Crystal record: Pb3Br4I2 (P-3m1)

This crystal was derived from Ge3Br4I2 (P-3m1) by replacing Ge by Pb.

Method
We optimised the atoms and lattice with plane-wave r2SCAN+rVV10 in our DFT code, keeping the symmetry. We then ran the hybrid HSE06 (VASP) and HLE17 (VASP) on the result. For comparison we relaxed it with rVV10 (our DFT code).

Computing times, on virtual CPUs of a shared AMD EPYC server
Method | k-points | One run
r2SCAN+rVV10 (our DFT code) | 6×6×1 | 23 s on 1 CPU
r2SCAN+rVV10 (VASP) | 6×6×1 | not given
rVV10 (our DFT code) | 6×6×1 | 20 s on 1 CPU
r2SCAN (GPAW) | 6×6×1 | not given
HLE17 (VASP) | 6×6×1 | not given
HSE06 (VASP) | 3×3×1 | not given
HISS (our DFT code) | 3×3×1 | 42 s on 1 CPU
One run is the wall time to compute the 9-atom cell from scratch, at fixed geometry with those k-points, plus any analysis of its bands, orbitals and charges, which differs between methods.

Spin-orbit coupling is left out of the properties listed below, though the crystal holds I and Pb. The formation energy's elemental references include the Br2 molecule and the I2 molecule. HLE17 is the meta-GGA TPSS with its exchange raised by a quarter and its correlation halved, for band gaps.

Properties
Property | Method and value
Band gap (eV) | r2SCAN+rVV10 gives 2.67, HSE06 gives 3.13, rVV10 gives 2.10, HLE17 gives 3.23
Formation energy (eV/atom) | r2SCAN+rVV10 gives −1.155, rVV10 gives −1.114
Volume per atom (Å³) | r2SCAN+rVV10 gives 37.49, rVV10 gives 38.02
Bulk modulus (GPa) | rVV10 gives 18
Harmonic-mean electron mass (m_e) | r2SCAN+rVV10 gives 0.565, rVV10 gives 0.495, HLE17 gives 0.724
Harmonic-mean hole mass (m_e) | r2SCAN+rVV10 gives 1.58, rVV10 gives 1.05, HLE17 gives 2.49
Shear modulus (GPa) | rVV10 gives 7

In r2SCAN+rVV10 the gap is direct; the valence edge is mainly I p and Br p; the conduction edge is mainly Pb p.

Stability
At 0 K, r2SCAN+rVV10 finds no imaginary vibration at the zone centre.

Structure
data_Pb3Br4I2
_symmetry_space_group_name_H-M 'P-3m1'
_symmetry_Int_Tables_number 164
_cell_length_a 4.487
_cell_length_b 4.487
_cell_length_c 19.353
_cell_angle_alpha 90
_cell_angle_beta 90
_cell_angle_gamma 120
loop_
_atom_site_label
_atom_site_fract_x
_atom_site_fract_y
_atom_site_fract_z
Pb1 0 0 0
Pb2 0.3333 0.6667 0.3132
Br1 0 0 0.2307
Br2 0.3333 0.6667 0.0831
I1 0.6667 0.3333 0.413